Crystal record: Hf2Zr2Ni3As8 (P-4m2)

The starting structure is a calculated one, made by putting other elements into a structure from the Materials Project or the Crystallography Open Database and relaxing it with the learned potential PET-OMat.

How was it computed?
r2SCAN: meta-GGA DFT (our DFT code), gave the structure
PBEsol: plane-wave DFT (our DFT code), relaxed for itself
MACE-MPA-0: machine-learned potential, relaxed for itself
HSE06: hybrid DFT (our DFT code), relaxed for itself

Computing times, on virtual CPUs of a shared AMD EPYC server
Method | k-points | One run
r2SCAN (our DFT code) | 8×8×2 | 70 s on 4 CPUs
r2SCAN (VASP) | 8×8×2 | not given
PBEsol (our DFT code) | 8×8×2 | 81 s on 2 CPUs
r2SCAN+rVV10 (our DFT code) | 8×8×2 | 82 s on 2 CPUs
HSE06 (our DFT code) | 8×8×2 | 2.4 min on 8 CPUs
MACE-MPA-0 | n/a | under 1 s on 1 CPU
PBEsol+DMFT (w2dynamics) | 10×10×2 | not given
One run is the wall time to compute the 15-atom cell from scratch, at fixed geometry with those k-points, plus any analysis of its bands, orbitals and charges, which differs between methods. DMFT's k-points and times are for primitive cells, which can have fewer atoms, and one run covers its bands and all the iterations of its loop.

The properties listed below are for a state with no moment on Ni. HSE06 tends to make a metal's bands too wide and its moments too large, so a GGA is often nearer to measurement. The density of states is a broadened average over interpolated bands, and can be 20% or more from the value at the Fermi level itself.

Where are the atoms?
{"space_group": "P-4m2 (No. 115)", "abc_angstrom": [3.803, 3.803, 17.502], "angles": [90, 90, 90], "sites": [["Ni", "1a", 0, 0, 0], ["Ni", "1b", 0.5, 0.5, 0], ["Ni", "1c", 0.5, 0.5, 0.5], ["As", "2e", 0, 0, 0.2526], ["As", "2f", 0.5, 0.5, 0.2526], ["As", "2g", 0, 0.5, 0.4289], ["As", "2g", 0.5, 0, 0.0814], ["Zr", "2g", 0.5, 0, 0.3752], ["Hf", "2g", 0, 0.5, 0.1312]]}

What does the calculation predict?
Property | Method and value
Formation energy (eV/atom) | r2SCAN gives −0.790, PBEsol gives −0.782, MACE-MPA-0 gives −0.719, HSE06 gives −0.844
Bulk modulus (GPa) | PBEsol gives 140, MACE-MPA-0 gives 134
Density of states within 0.4 eV of E_F (states/eV per atom) | r2SCAN gives 0.40, PBEsol gives 0.42, HSE06 gives 0.25
Shear modulus (GPa) | PBEsol gives 67, MACE-MPA-0 gives 59

What is known of its stability?
At 0 K, PBEsol finds no imaginary vibration at the zone centre.